Crystal record: Ga2Al4P2Sb3As (P1)

Ga2Al4P2Sb3As was derived from GaAl2PAs2 (Cm; itself made from AlAs by substitution) by replacing 75% of the As by Sb in an ordered pattern.

Our DFT code relaxed the cell in r2SCAN, with our DFT code's soft PAW datasets, plane waves to 500 eV, Gaussian smearing of 0.02 eV. That geometry also served for the hybrid HSE06 (VASP). A copy was also relaxed with PBEsol (our DFT code).

Computing times, on virtual CPUs of a shared Intel Xeon (Granite Rapids) server
Method | k-points | One run
r2SCAN (our DFT code) | 4×4×4 | 2.8 min on 2 CPUs
r2SCAN (VASP) | 4×4×4 | not given
PBEsol (our DFT code) | 4×4×4 | 2.8 min on 1 CPU
HSE06 (VASP) | 2×3×2 | not given
One run is the wall time to compute the 12-atom cell from scratch, at fixed geometry with those k-points, plus any analysis of its bands, orbitals and charges, which differs between methods.

The formation energy's elemental references include orthorhombic P.

Band gap (eV): r2SCAN gives 1.24, HSE06 gives 1.58, PBEsol gives 0.86
Formation energy (eV/atom): r2SCAN gives −0.412, PBEsol gives −0.270
Volume per atom (Å³): r2SCAN gives 24.92, PBEsol gives 24.72

In r2SCAN the gap is nearly direct in this ordered cell.

At 0 K, the machine-learned potential MACE-MPA-0+D3(BJ) finds no imaginary vibration at the zone centre. Its r2SCAN energy of mixing from GaAl2PAs2 and GaAl2PSb2 in the Cm structure is +7 meV/atom.

The crystal is triclinic (P1). Its primitive cell in fractional coordinates:
a, b, c = 7.151, 7.152, 7.155 Å; α, β, γ = 119.95°, 99.53°, 70.6°
Al 0.9837 0.6499 0.3346
Al 0.488 0.164 0.3503
Al 0.9895 0.3355 0.642
Al 0.5147 0.8095 0.6376
P 0.1265 0.2966 0.3407
P 0.6257 0.7903 0.3292
Ga 0.0109 0.0238 0.0297
Ga 0.5125 0.5167 0.0056
Sb 0.1246 0.6257 0.0011
Sb 0.6253 0.1261 0.0037
Sb 0.1245 0.9575 0.6653
As 0.6238 0.4545 0.6602